Relaxed structures: Ti3B4

In Ti3B4, every Ti atom was replaced by Sc or Zr. Each began in the structure of Ti3B4, and the atoms and the lattice relaxed within its symmetry.

Ti3B4 (Immm), relaxed in SG4 (VASP):
{"group": "Immm", "cell": {"a": 3.022, "b": 3.228, "c": 13.653}, "sites": [["B", "4i", 0, 0, 0.4356], ["B", "4j", 0, 0.5, 0.1322], ["Ti", "2a", 0, 0, 0], ["Ti", "4j", 0, 0.5, 0.3146]]}

Sc3B4 (Immm), relaxed in PBEsol (our DFT code):
{"group": "Immm", "cell": {"a": 3.139, "b": 3.503, "c": 14.856}, "sites": [["B", "4i", 0, 0, 0.439], ["B", "4j", 0, 0.5, 0.1207], ["Sc", "2a", 0, 0, 0], ["Sc", "4j", 0, 0.5, 0.3225]]}

Sc3B4 (Immm), relaxed in SG4 (VASP):
{"group": "Immm", "cell": {"a": 3.142, "b": 3.504, "c": 14.881}, "sites": [["B", "4i", 0, 0, 0.4391], ["B", "4j", 0, 0.5, 0.1204], ["Sc", "2a", 0, 0, 0], ["Sc", "4j", 0, 0.5, 0.3225]]}

Zr3B4 (Immm), relaxed in SG4 (VASP):
{"group": "Immm", "cell": {"a": 3.192, "b": 3.511, "c": 14.784}, "sites": [["B", "4i", 0, 0, 0.4375], ["B", "4j", 0, 0.5, 0.1257], ["Zr", "2a", 0, 0, 0], ["Zr", "4j", 0, 0.5, 0.3174]]}

Zr3B4 (Immm), held on the lattice of Ti3B4, relaxed in r2SCAN (our DFT code):
{"group": "Immm", "cell": {"a": 3.032, "b": 3.258, "c": 13.719}, "sites": [["B", "4i", 0, 0, 0.4369], ["B", "4j", 0, 0.5, 0.1273], ["Zr", "2a", 0, 0, 0], ["Zr", "4j", 0, 0.5, 0.3135]]}

Zr3B4 (Immm), held on the lattice of Ti3B4, relaxed in PBEsol (our DFT code):
{"group": "Immm", "cell": {"a": 3.021, "b": 3.228, "c": 13.649}, "sites": [["B", "4i", 0, 0, 0.4367], ["B", "4j", 0, 0.5, 0.1275], ["Zr", "2a", 0, 0, 0], ["Zr", "4j", 0, 0.5, 0.3132]]}

Zr3B4 (Immm), held on the lattice of Ti3B4, relaxed in SG4 (VASP):
{"group": "Immm", "cell": {"a": 3.022, "b": 3.228, "c": 13.654}, "sites": [["B", "4i", 0, 0, 0.4367], ["B", "4j", 0, 0.5, 0.1276], ["Zr", "2a", 0, 0, 0], ["Zr", "4j", 0, 0.5, 0.3133]]}
